Tetragonal MgCdZn2Se4 from first principles

The starting structure is a calculated one from the Alexandria database (agm004872449).

Method
Structure relaxed by PBEsol in the program VASP. Relaxed separately: the hybrid HSE06 (VASP), the machine-learned potential MACE-MPA-0 and r2SCAN (GPAW).

Computing times, on virtual CPUs of a shared AMD EPYC server
Method | k-points | One run
PBEsol (VASP) | 6×6×6 | not given
r2SCAN (GPAW) | 6×6×6 | 8.9 min on 8 CPUs
M05-2X (VASP) | 4×4×4 | not given
HSE06 (VASP) | 3×3×3 | not given
MACE-MPA-0 | n/a | under 1 s on 1 CPU
One run is the wall time to compute the 8-atom cell from scratch, at fixed geometry with those k-points, plus any analysis of its bands, orbitals and charges, which differs between methods. Semilocal runs correct the energies, forces and stresses of HSE06 (VASP) for a coarse k-mesh, and a single run's time leaves them out.

The HSE06 k-mesh is coarse, which can put its gap about 0.05 eV off.

Structure
data_MgCdZn2Se4
_symmetry_space_group_name_H-M 'I-42m'
_symmetry_Int_Tables_number 121
_cell_length_a 5.791
_cell_length_b 5.791
_cell_length_c 11.781
_cell_angle_alpha 90
_cell_angle_beta 90
_cell_angle_gamma 90
loop_
_atom_site_label
_atom_site_fract_x
_atom_site_fract_y
_atom_site_fract_z
Mg1 0 0 0
Zn1 0 0.5 0.25
Se1 0.2553 0.2553 0.3655
Cd1 0 0 0.5

Mg has 4 Se at 2.56 Å; Zn has 4 Se at 2.46 Å; Cd has 4 Se at 2.62 Å.

Properties
Property | PBEsol | HSE06 | MACE-MPA-0 | r2SCAN
Band gap (eV) | 1.28 | 2.37 | n/a | 1.92
Formation energy (eV/atom) | −0.762 | −0.965 | −0.823 | n/a
Volume per atom (Å³) | 24.69 | 25.29 | 26.08 | 24.95
Bulk modulus (GPa) | 57 | n/a | 48 | 57
Harmonic-mean electron mass (m_e) | 0.110 | 0.149 | n/a | n/a
Harmonic-mean hole mass (m_e) | 0.28 | 0.35 | n/a | n/a
Shear modulus (GPa) | 20 | n/a | 19 | 22
Debye temperature from elasticity (K) | 234 | n/a | 228 | 243

In PBEsol the gap is direct; the valence edge is mainly Se p; the conduction edge is mainly Se s and Zn s. M05-2X typically makes a semiconductor's gap 2.1 eV too wide. The hybrid M05-2X in the program VASP disagrees on the band gap, giving 4.74 eV.

Stability
At 0 K, PBEsol finds no imaginary vibration at the zone centre.